Relaxed structures: ZrC

In ZrC, a fraction x of the Zr atoms was replaced by Ti. Every composition used one cell of 6 atoms with 3 of these sites, and the atoms and the lattice relaxed.

Zr2TiC3 (Immm), relaxed in PBE (VASP):
{"group": "Immm", "cell": {"a": 3.251, "b": 4.61, "c": 9.738}, "sites": [["C", "2d", 0, 0.5, 0], ["C", "4j", 0, 0.5, 0.3407], ["Ti", "2a", 0, 0, 0], ["Zr", "4i", 0, 0, 0.3338]]}

ZrTi2C3 (Immm), relaxed in PBE (VASP):
{"group": "Immm", "cell": {"a": 3.162, "b": 4.487, "c": 9.473}, "sites": [["C", "2d", 0, 0.5, 0], ["C", "4j", 0, 0.5, 0.3251], ["Ti", "4i", 0, 0, 0.3328], ["Zr", "2a", 0, 0, 0]]}

TiC (Immm), relaxed in PBE (VASP):
{"group": "Immm", "cell": {"a": 3.064, "b": 3.066, "c": 4.334}, "sites": [["C", "2c", 0, 0, 0.5], ["Ti", "2a", 0, 0, 0]]}
